Relaxed structures: La2Ru2CPb2

Hydrostatic pressure was applied to La2Ru2CPb2. The atoms and the lattice relaxed at each pressure.

La2Ru2CPb2 (C2/m), relaxed in r2SCAN (VASP):
{"group": "C2/m", "cell": {"a": 12.03, "b": 4.375, "c": 7.729, "beta": 127.26}, "sites": [["C", "2a", 0, 0, 0], ["La", "4i", 0.0427, 0.5, 0.2653], ["Pb", "4i", 0.1707, 0, 0.7009], ["Ru", "4i", 0.1746, 0, 0.0602]]}

La2Ru2CPb2 (C2/m), relaxed in PBEsol (Quantum ESPRESSO):
{"group": "C2/m", "cell": {"a": 11.834, "b": 4.328, "c": 7.608, "beta": 126.92}, "sites": [["C", "2a", 0, 0, 0], ["La", "4i", 0.0411, 0.5, 0.2632], ["Pb", "4i", 0.1691, 0, 0.695], ["Ru", "4i", 0.1775, 0, 0.0617]]}

La2Ru2CPb2 (C2/m), at 0.5 GPa, relaxed in r2SCAN (VASP):
{"group": "C2/m", "cell": {"a": 12.003, "b": 4.37, "c": 7.708, "beta": 127.26}, "sites": [["C", "2a", 0, 0, 0], ["La", "4i", 0.0428, 0.5, 0.2657], ["Pb", "4i", 0.1704, 0, 0.7001], ["Ru", "4i", 0.175, 0, 0.0607]]}

La2Ru2CPb2 (C2/m), at 0.5 GPa, relaxed in PBEsol (Quantum ESPRESSO):
{"group": "C2/m", "cell": {"a": 11.807, "b": 4.324, "c": 7.586, "beta": 126.9}, "sites": [["C", "2a", 0, 0, 0], ["La", "4i", 0.0411, 0.5, 0.2634], ["Pb", "4i", 0.1689, 0, 0.6942], ["Ru", "4i", 0.178, 0, 0.0622]]}

La2Ru2CPb2 (C2/m), at 1 GPa, relaxed in r2SCAN (VASP):
{"group": "C2/m", "cell": {"a": 11.976, "b": 4.365, "c": 7.686, "beta": 127.26}, "sites": [["C", "2a", 0, 0, 0], ["La", "4i", 0.0428, 0.5, 0.2659], ["Pb", "4i", 0.1701, 0, 0.6993], ["Ru", "4i", 0.1755, 0, 0.0611]]}

La2Ru2CPb2 (C2/m), at 1 GPa, relaxed in PBEsol (Quantum ESPRESSO):
{"group": "C2/m", "cell": {"a": 11.782, "b": 4.319, "c": 7.564, "beta": 126.89}, "sites": [["C", "2a", 0, 0, 0], ["La", "4i", 0.0412, 0.5, 0.2636], ["Pb", "4i", 0.1686, 0, 0.6934], ["Ru", "4i", 0.1784, 0, 0.0627]]}

La2Ru2CPb2 (C2/m), at 2 GPa, relaxed in r2SCAN (VASP):
{"group": "C2/m", "cell": {"a": 11.928, "b": 4.355, "c": 7.648, "beta": 127.28}, "sites": [["C", "2a", 0, 0, 0], ["La", "4i", 0.0434, 0.5, 0.2666], ["Pb", "4i", 0.1694, 0, 0.6978], ["Ru", "4i", 0.1763, 0, 0.0621]]}

La2Ru2CPb2 (C2/m), at 2 GPa, relaxed in PBEsol (Quantum ESPRESSO):
{"group": "C2/m", "cell": {"a": 11.734, "b": 4.311, "c": 7.522, "beta": 126.86}, "sites": [["C", "2a", 0, 0, 0], ["La", "4i", 0.0413, 0.5, 0.264], ["Pb", "4i", 0.1682, 0, 0.6919], ["Ru", "4i", 0.1792, 0, 0.0637]]}
